Computed properties of ZrRhCoAl (F-43m)

ZrRhCoAl was modelled from ZrIrCuAl (F-43m) by replacing Cu by Co, then replacing Ir by Rh.

Method
The geometry is from r2SCAN (our DFT code, 500 eV cutoff) under symmetry constraints. Values from the hybrid HSE06 (our DFT code) and PBEsol (our DFT code) follow a separate relaxation.

Computing times, on virtual CPUs of a shared AMD EPYC server
Method | k-points | One run
r2SCAN (our DFT code) | 11×11×11 | 68 s on 1 CPU
PBEsol (our DFT code) | 11×11×11 | 44 s on 1 CPU
r2SCAN (our DFT code, second run) | 11×11×11 | 42 s on 1 CPU
HSE06 (our DFT code) | 10×10×10 | 52 s on 8 CPUs
HISS (our DFT code) | 10×10×10 | 54 s on 8 CPUs
RPA@PBEsol (VASP) | n/a | not given
PBEsol+DMFT (w2dynamics) | 16×16×16 | not given
One run is the wall time to compute the 4-atom cell from scratch, at fixed geometry with those k-points, plus any analysis of its bands, orbitals and charges, which differs between methods. The RPA's time for a cell covers about twenty starts of its program, on the primitive cell and several k-meshes, which count as one run. DMFT's k-points and times are for primitive cells, which can have fewer atoms, and one run covers its bands and all the iterations of its loop.

r2SCAN tends to overstate a metal's moments. HSE06 tends to make a metal's bands too wide and its moments too large, so a GGA is often nearer to measurement. Bulk ZrRhCoAl was computed with parallel spins. At its relaxed geometry under PBEsol, one antiparallel start ends about 15 meV per magnetic atom lower, so the moment, gap and stability given are not the ground state's. That test may not hold for r2SCAN, which finds much larger moments.

Structure
{"space_group": "F-43m (No. 216)", "abc_angstrom": [6.207, 6.207, 6.207], "angles": [90, 90, 90], "sites": [["Al", "4b", 0, 0, 0.5], ["Co", "4d", 0.25, 0.25, 0.75], ["Zr", "4a", 0, 0, 0], ["Rh", "4c", 0.25, 0.25, 0.25]]}

Properties
Formation energy (eV/atom): r2SCAN gives −0.782, HSE06 gives −0.958, PBEsol gives −0.723
Spin moment per atom (μB): r2SCAN gives 0.25, HSE06 gives 0.25, PBEsol gives 0.21
Volume per atom (Å³): r2SCAN gives 14.94, HSE06 gives 15.07, PBEsol gives 14.52
Bulk modulus (GPa): HSE06 gives 165, PBEsol gives 180

It has no band gap in r2SCAN, and the states at the Fermi level are mainly Zr d, Rh d and Al p. It has none in HSE06 or HISS either. Dynamical mean-field theory (PBEsol+DMFT in w2dynamics; U = 7.3 eV and J = 0.88 eV on Co d; U = 4.5 eV and J = 0.67 eV on Rh d) describes the paramagnet at 600 K. Such results depend on U and J. The paramagnet is a metal whose quasiparticles are damped, so its mass enhancement is rough. It has a mass enhancement of 1.8 and no large unscreened d moment.

Stability
At 0 K, r2SCAN finds no imaginary vibration at the zone centre. The RPA's numerical error is about 5 meV per atom in a crystal with a clear gap and 15 in one without (40 in a magnetic metal), or at times three times that, so it doesn't resolve smaller differences. Its formation energies count from magnetic elements whose own energies can be 0.1 to 0.2 eV per atom off. In RPA@PBEsol (VASP), at the r2SCAN geometry and so with some strain energy, this crystal's formation energy from the elements is −0.708 eV/atom.